Crystal record: Mg4PAsI2 (P2/m)

Mg4PAsI2 was modelled from Ca4PAsI2 (P2/m) by replacing Ca by Mg.

The geometry is from PBEsol (our DFT code, 420 eV cutoff) under symmetry constraints. Values from the hybrid HSE06 (VASP), the hybrid HISS+SOC (our DFT code) and the machine-learned potential PET-MAD-S 1.6+D3(BJ) follow a separate relaxation.

Computing times, on virtual CPUs of a shared Intel Xeon server
Method | k-points | One run
PBEsol (our DFT code) | 4×6×4 | 62 s on 1 CPU
r2SCAN (our DFT code) | 4×6×4 | 55 s on 1 CPU
HSE06 (VASP) | 3×4×3 | not given
HISS+SOC (our DFT code) | 3×4×3 | 2.6 min on 8 CPUs
HSE06 (our DFT code) | 3×4×3 | 94 s on 1 CPU
PET-MAD-S 1.6+D3(BJ) | n/a | under 1 s on 1 CPU
One run is the wall time to compute the 8-atom cell from scratch, at fixed geometry with those k-points, plus any analysis of its bands, orbitals and charges, which differs between methods. Semilocal runs correct the energies, forces and stresses of HSE06 (VASP), HISS+SOC (our DFT code) and HSE06 (our DFT code) for a coarse k-mesh, and a single run's time leaves them out.

The formation energy's elemental references include the I2 molecule and orthorhombic P. HISS is a doubly range-separated hybrid on PBE, with exact exchange only at middle range. The HSE06 k-mesh is coarse, which can put its gap about 0.05 eV off.

data_Mg4PAsI2
_symmetry_space_group_name_H-M 'P2/m'
_symmetry_Int_Tables_number 10
_cell_length_a 6.966
_cell_length_b 4.024
_cell_length_c 7.184
_cell_angle_alpha 90
_cell_angle_beta 108.83
_cell_angle_gamma 90
loop_
_atom_site_label
_atom_site_fract_x
_atom_site_fract_y
_atom_site_fract_z
P1 0.5 0.5 0
Mg1 0.7206 0 0.1765
Mg2 0.2305 0.5 0.1767
As1 0 0 0
I1 0 0.5 0.5
I2 0.5 0 0.5

At 0 K, PBEsol finds a vibration that is very soft or unstable.

Band gap (eV): PBEsol gives 0.62, HSE06 gives 1.35, HISS+SOC gives 1.66
Formation energy (eV/atom): PBEsol gives −0.826, HSE06 gives −0.873, PET-MAD-S 1.6+D3(BJ) gives −0.992
Volume per atom (Å³): PBEsol gives 23.82, HSE06 gives 24.15, HISS+SOC gives 24.21, PET-MAD-S 1.6+D3(BJ) gives 23.71
Bulk modulus (GPa): PBEsol gives 45, PET-MAD-S 1.6+D3(BJ) gives 46
Harmonic-mean hole mass (m_e): PBEsol gives 0.32, HISS+SOC gives 0.34
Shear modulus (GPa): PBEsol gives 25, PET-MAD-S 1.6+D3(BJ) gives 27

In PBEsol the gap is direct; the valence edge is mainly As p and P p; the conduction edge is mainly Mg s.